Relaxed structures: CoIn2

A uniaxial stress strained CoIn2 along [001]. Positive strain is tensile. The atoms and the rest of the lattice relaxed, so that the only stress is the imposed one.

CoIn2 (Fddd), relaxed in r2SCAN:
{"group": "Fddd", "origin": 2, "cell": {"a": 5.16, "b": 9.486, "c": 17.682}, "sites": [["Co", "16g", 0.125, 0.125, 0.4962], ["In", "16f", 0.125, 0.2815, 0.625], ["In", "16g", 0.125, 0.125, 0.0334]]}

CoIn2 (Fddd), relaxed in HSE06:
{"group": "Fddd", "origin": 2, "cell": {"a": 5.106, "b": 9.518, "c": 17.692}, "sites": [["Co", "16g", 0.125, 0.125, 0.4963], ["In", "16f", 0.125, 0.2804, 0.625], ["In", "16g", 0.125, 0.125, 0.0321]]}

CoIn2 (Fddd), relaxed in HISS:
{"group": "Fddd", "origin": 2, "cell": {"a": 5.058, "b": 9.489, "c": 17.577}, "sites": [["Co", "16g", 0.125, 0.125, 0.2537], ["In", "16f", 0.125, 0.2796, 0.125], ["In", "16g", 0.125, 0.125, 0.5314]]}

CoIn2 (Fddd), -1.5% uniaxial strain along [001], relaxed in r2SCAN:
{"group": "Fddd", "origin": 2, "cell": {"a": 5.185, "b": 9.508, "c": 17.423}, "sites": [["Co", "16g", 0.125, 0.125, 0.4963], ["In", "16f", 0.125, 0.2817, 0.625], ["In", "16g", 0.125, 0.125, 0.034]]}

CoIn2 (Fddd), -1.5% uniaxial strain along [001], relaxed in PBEsol:
{"group": "Fddd", "origin": 2, "cell": {"a": 5.173, "b": 9.399, "c": 17.309}, "sites": [["Co", "16g", 0.125, 0.125, 0.4966], ["In", "16f", 0.125, 0.2832, 0.625], ["In", "16g", 0.125, 0.125, 0.0356]]}

CoIn2 (Fddd), -1.5% uniaxial strain along [001], relaxed in HSE06:
{"group": "Fddd", "origin": 2, "cell": {"a": 5.128, "b": 9.542, "c": 17.427}, "sites": [["Co", "16g", 0.125, 0.125, 0.4964], ["In", "16f", 0.125, 0.2805, 0.625], ["In", "16g", 0.125, 0.125, 0.0326]]}

CoIn2 (Fddd), -1.5% uniaxial strain along [001], relaxed in HISS:
{"group": "Fddd", "origin": 2, "cell": {"a": 5.075, "b": 9.521, "c": 17.314}, "sites": [["Co", "16g", 0.125, 0.125, 0.4965], ["In", "16f", 0.125, 0.2797, 0.625], ["In", "16g", 0.125, 0.125, 0.0319]]}

CoIn2 (Fddd), -0.75% uniaxial strain along [001], relaxed in r2SCAN:
{"group": "Fddd", "origin": 2, "cell": {"a": 5.171, "b": 9.497, "c": 17.556}, "sites": [["Co", "16g", 0.125, 0.125, 0.4962], ["In", "16f", 0.125, 0.2816, 0.625], ["In", "16g", 0.125, 0.125, 0.0337]]}

CoIn2 (Fddd), -0.75% uniaxial strain along [001], relaxed in PBEsol:
{"group": "Fddd", "origin": 2, "cell": {"a": 5.161, "b": 9.384, "c": 17.441}, "sites": [["Co", "16g", 0.125, 0.125, 0.4966], ["In", "16f", 0.125, 0.2832, 0.625], ["In", "16g", 0.125, 0.125, 0.0355]]}

CoIn2 (Fddd), -0.75% uniaxial strain along [001], relaxed in HSE06:
{"group": "Fddd", "origin": 2, "cell": {"a": 5.117, "b": 9.53, "c": 17.559}, "sites": [["Co", "16g", 0.125, 0.125, 0.4963], ["In", "16f", 0.125, 0.2805, 0.625], ["In", "16g", 0.125, 0.125, 0.0324]]}

CoIn2 (Fddd), -0.75% uniaxial strain along [001], relaxed in HISS:
{"group": "Fddd", "origin": 2, "cell": {"a": 5.066, "b": 9.505, "c": 17.445}, "sites": [["Co", "16g", 0.125, 0.125, 0.2536], ["In", "16f", 0.125, 0.2796, 0.125], ["In", "16g", 0.125, 0.125, 0.5316]]}

CoIn2 (Fddd), +0.75% uniaxial strain along [001], relaxed in r2SCAN:
{"group": "Fddd", "origin": 2, "cell": {"a": 5.147, "b": 9.477, "c": 17.821}, "sites": [["Co", "16g", 0.125, 0.125, 0.2539], ["In", "16f", 0.125, 0.2815, 0.125], ["In", "16g", 0.125, 0.125, 0.533]]}

CoIn2 (Fddd), +0.75% uniaxial strain along [001], relaxed in PBEsol:
{"group": "Fddd", "origin": 2, "cell": {"a": 5.138, "b": 9.356, "c": 17.704}, "sites": [["Co", "16g", 0.125, 0.125, 0.4964], ["In", "16f", 0.125, 0.2831, 0.625], ["In", "16g", 0.125, 0.125, 0.0352]]}

CoIn2 (Fddd), +0.75% uniaxial strain along [001], relaxed in HSE06:
{"group": "Fddd", "origin": 2, "cell": {"a": 5.097, "b": 9.507, "c": 17.825}, "sites": [["Co", "16g", 0.125, 0.125, 0.4962], ["In", "16f", 0.125, 0.2804, 0.625], ["In", "16g", 0.125, 0.125, 0.0319]]}

CoIn2 (Fddd), +0.75% uniaxial strain along [001], relaxed in HISS:
{"group": "Fddd", "origin": 2, "cell": {"a": 5.05, "b": 9.473, "c": 17.709}, "sites": [["Co", "16g", 0.125, 0.125, 0.2537], ["In", "16f", 0.125, 0.2796, 0.125], ["In", "16g", 0.125, 0.125, 0.5312]]}

CoIn2 (Fddd), +1.5% uniaxial strain along [001], relaxed in r2SCAN:
{"group": "Fddd", "origin": 2, "cell": {"a": 5.136, "b": 9.468, "c": 17.954}, "sites": [["Co", "16g", 0.125, 0.125, 0.496], ["In", "16f", 0.125, 0.2814, 0.625], ["In", "16g", 0.125, 0.125, 0.0327]]}

CoIn2 (Fddd), +1.5% uniaxial strain along [001], relaxed in PBEsol:
{"group": "Fddd", "origin": 2, "cell": {"a": 5.127, "b": 9.344, "c": 17.836}, "sites": [["Co", "16g", 0.125, 0.125, 0.4963], ["In", "16f", 0.125, 0.2831, 0.625], ["In", "16g", 0.125, 0.125, 0.0351]]}

CoIn2 (Fddd), +1.5% uniaxial strain along [001], relaxed in HSE06:
{"group": "Fddd", "origin": 2, "cell": {"a": 5.088, "b": 9.495, "c": 17.957}, "sites": [["Co", "16g", 0.125, 0.125, 0.4961], ["In", "16f", 0.125, 0.2804, 0.625], ["In", "16g", 0.125, 0.125, 0.0316]]}

CoIn2 (Fddd), +1.5% uniaxial strain along [001], relaxed in HISS:
{"group": "Fddd", "origin": 2, "cell": {"a": 5.04, "b": 9.463, "c": 17.841}, "sites": [["Co", "16g", 0.125, 0.125, 0.4962], ["In", "16f", 0.125, 0.2796, 0.625], ["In", "16g", 0.125, 0.125, 0.031]]}

CoIn2 (Fddd), +1.5% uniaxial strain along [001], other dimensions held, relaxed in r2SCAN:
{"group": "Fddd", "origin": 2, "cell": {"a": 5.158, "b": 9.489, "c": 17.954}, "sites": [["Co", "16g", 0.125, 0.125, 0.496], ["In", "16f", 0.125, 0.2814, 0.625], ["In", "16g", 0.125, 0.125, 0.0324]]}

CoIn2 (Fddd), +1.5% uniaxial strain along [001], other dimensions held, relaxed in PBEsol:
{"group": "Fddd", "origin": 2, "cell": {"a": 5.149, "b": 9.37, "c": 17.836}, "sites": [["Co", "16g", 0.125, 0.125, 0.4963], ["In", "16f", 0.125, 0.283, 0.625], ["In", "16g", 0.125, 0.125, 0.0348]]}

CoIn2 (Fddd), +1.5% uniaxial strain along [001], other dimensions held, relaxed in HSE06:
{"group": "Fddd", "origin": 2, "cell": {"a": 5.106, "b": 9.518, "c": 17.957}, "sites": [["Co", "16g", 0.125, 0.125, 0.4961], ["In", "16f", 0.125, 0.2803, 0.625], ["In", "16g", 0.125, 0.125, 0.0314]]}

CoIn2 (Fddd), +1.5% uniaxial strain along [001], other dimensions held, relaxed in HISS:
{"group": "Fddd", "origin": 2, "cell": {"a": 5.056, "b": 9.492, "c": 17.841}, "sites": [["Co", "16g", 0.125, 0.125, 0.4962], ["In", "16f", 0.125, 0.2794, 0.625], ["In", "16g", 0.125, 0.125, 0.0307]]}
